Relaxed structures: Rb2TiF5

In Rb2TiF5, one F atom in 20 (2-fold site) was replaced by O, Cl or Br. All runs used one cell of 32 atoms, in which the atoms and the lattice relaxed.

O substituting for F (2-fold site) in Rb2TiF5 (P4/mmm), 1 in 20, spin-polarized, relaxed in r2SCAN:
{"group": "I4/mmm", "cell": {"a": 8.834, "c": 15.744}, "sites": [["F", "2b", 0, 0, 0.5], ["F", "4e", 0, 0, 0.2481], ["F", "16n", 0, 0.2186, 0.1267], ["F", "16n", 0, 0.2198, 0.3749], ["O", "2a", 0, 0, 0], ["Rb", "8f", 0.25, 0.25, 0.25], ["Rb", "8h", 0.2491, 0.2491, 0], ["Ti", "4e", 0, 0, 0.1165], ["Ti", "4e", 0, 0, 0.3743]]}

O substituting for F (2-fold site) in Rb2TiF5 (P4/mmm), 1 in 20, spin-polarized, relaxed in PBEsol:
{"group": "I4/mmm", "cell": {"a": 8.805, "c": 15.704}, "sites": [["F", "2b", 0, 0, 0.5], ["F", "4e", 0, 0, 0.2488], ["F", "16n", 0, 0.2194, 0.1269], ["F", "16n", 0, 0.2197, 0.3751], ["O", "2a", 0, 0, 0], ["Rb", "8f", 0.25, 0.25, 0.25], ["Rb", "8h", 0.2477, 0.2477, 0], ["Ti", "4e", 0, 0, 0.1167], ["Ti", "4e", 0, 0, 0.3745]]}

Cl substituting for F (2-fold site) in Rb2TiF5 (P4/mmm), 1 in 20, spin-polarized, relaxed in r2SCAN:
{"group": "I4/mmm", "cell": {"a": 8.942, "c": 16.639}, "sites": [["Cl", "2a", 0, 0, 0], ["F", "2b", 0, 0, 0.5], ["F", "4e", 0, 0, 0.2616], ["F", "16n", 0, 0.2172, 0.3819], ["F", "16n", 0, 0.2181, 0.1426], ["Rb", "8f", 0.25, 0.25, 0.25], ["Rb", "8h", 0.2443, 0.2443, 0.5], ["Ti", "4e", 0, 0, 0.1424], ["Ti", "4e", 0, 0, 0.3802]]}

Cl substituting for F (2-fold site) in Rb2TiF5 (P4/mmm), 1 in 20, spin-polarized, relaxed in PBEsol:
{"group": "I4/mmm", "cell": {"a": 8.914, "c": 16.559}, "sites": [["Cl", "2a", 0, 0, 0], ["F", "2b", 0, 0, 0.5], ["F", "4e", 0, 0, 0.2615], ["F", "16n", 0, 0.2175, 0.3823], ["F", "16n", 0, 0.2183, 0.1429], ["Rb", "8f", 0.25, 0.25, 0.25], ["Rb", "8h", 0.2443, 0.2443, 0.5], ["Ti", "4e", 0, 0, 0.1418], ["Ti", "4e", 0, 0, 0.3804]]}

Br substituting for F (2-fold site) in Rb2TiF5 (P4/mmm), 1 in 20, spin-polarized, relaxed in r2SCAN:
32
Lattice="-6.0288 6.0612 -0.7359 -6.8177 -6.8468 0.0589 -5.9883 -0.9073 7.9985" pbc="T T T"
F -8.109 0.448 -0.308
Ti -6.407 -0.401 -0.235
F -7.367 -2.096 0.118
F -4.702 -1.236 0.089
Rb -6.926 2.891 1.455
Rb -5.554 -3.422 1.622
Rb -9.495 -1.249 1.633
Br -13.166 -0.271 1.594
Rb -3.59 0.884 1.619
F -6.376 0.056 1.774
F -11.533 -2.727 2.995
F -7.333 -2.185 3.427
F -4.597 -1.53 3.375
Ti -6.218 -0.566 3.718
F -14.064 -2.561 3.932
Ti -12.471 -1.365 3.941
F -10.816 -0.273 3.951
F -5.06 1.014 4.05
F -7.804 0.419 4.06
F -13.442 0.104 4.629
Rb -15.948 -0.951 5.138
Rb -11.538 2.047 5.301
Rb -9.14 -1.596 5.734
F -6.066 -1.131 5.675
F -12.133 -1.946 5.835
Rb -13.61 -4.531 5.89
F -17.246 -2.652 7.099
F -13.168 3.584 7.096
F -7.801 0.144 7.448
F -11.413 0.407 7.509
F -11.913 -6.106 7.554
Ti -6.112 -0.872 7.682

Br substituting for F (2-fold site) in Rb2TiF5 (P4/mmm), 1 in 20, spin-polarized, relaxed in PBEsol:
32
Lattice="-6.2466 6.2873 -0.6112 -6.5461 -6.5869 0.0515 -6.0255 -0.5888 8.0775" pbc="T T T"
F -5.392 1.531 -0.265
Ti -6.41 -0.133 -0.158
F -8.075 0.843 -0.131
F -4.733 -1.124 -0.007
F -7.422 -1.78 0.077
Rb -5.648 -3.16 1.627
Br -13.015 0.096 1.641
Rb -6.902 3.092 1.622
Rb -3.471 0.671 1.673
Rb -9.491 -0.803 1.751
F -6.329 0.075 1.845
F -11.412 -2.177 3.385
F -7.399 -1.858 3.523
F -4.652 -1.462 3.5
Ti -6.208 -0.35 3.799
F -14.029 -1.933 4.042
Ti -12.495 -0.717 4.048
F -7.726 0.806 4.05
F -4.997 1.151 4.048
F -10.869 0.367 4.085
F -13.547 0.805 4.569
Rb -15.854 -0.273 5.441
Rb -11.733 2.581 5.552
F -6.13 -0.752 5.737
Rb -9.191 -1.15 5.764
Rb -13.216 -3.959 5.885
F -12.309 -1.061 5.981
F -17.258 -1.89 7.276
F -13.413 4.069 7.259
F -7.787 0.461 7.55
F -11.643 -5.514 7.591
Ti -6.136 -0.58 7.725
